Relaxed structures: LiBGeO4

Biaxial strain was applied to LiBGeO4 in the (001) plane. Positive strain is tensile. The atoms and the rest of the lattice relaxed, so that the only stress is the imposed one.

LiBGeO4 (I-4), -2.4% biaxial strain in the (001) plane, relaxed in PBEsol:
{"group": "I-4", "cell": {"a": 4.402, "c": 7.072}, "sites": [["B", "2d", 0, 0.5, 0.75], ["Ge", "2a", 0, 0, 0], ["Li", "2b", 0, 0, 0.5], ["O", "8g", 0.1781, 0.7131, 0.8661]]}

LiBGeO4 (I-4), -1.2% biaxial strain in the (001) plane, relaxed in PBEsol:
{"group": "I-4", "cell": {"a": 4.456, "c": 6.984}, "sites": [["B", "2d", 0, 0.5, 0.75], ["Ge", "2a", 0, 0, 0], ["Li", "2b", 0, 0, 0.5], ["O", "8g", 0.1751, 0.7127, 0.8668]]}

LiBGeO4 (I-4), +1.2% biaxial strain in the (001) plane, relaxed in PBEsol:
{"group": "I-4", "cell": {"a": 4.564, "c": 6.818}, "sites": [["B", "2d", 0, 0.5, 0.75], ["Ge", "2a", 0, 0, 0], ["Li", "2b", 0, 0, 0.5], ["O", "8g", 0.1689, 0.7121, 0.8681]]}

LiBGeO4 (I-4), +2.4% biaxial strain in the (001) plane, relaxed in PBEsol:
{"group": "I-4", "cell": {"a": 4.618, "c": 6.74}, "sites": [["B", "2d", 0, 0.5, 0.75], ["Ge", "2a", 0, 0, 0], ["Li", "2b", 0, 0, 0.5], ["O", "8g", 0.1657, 0.712, 0.8687]]}

LiBGeO4 (I-4), +2.4% biaxial strain in the (001) plane, other dimensions held, relaxed in PBEsol:
{"group": "I-4", "cell": {"a": 4.618, "c": 6.899}, "sites": [["B", "2d", 0, 0.5, 0.75], ["Ge", "2a", 0, 0, 0], ["Li", "2b", 0, 0, 0.5], ["O", "8g", 0.1627, 0.7128, 0.8682]]}
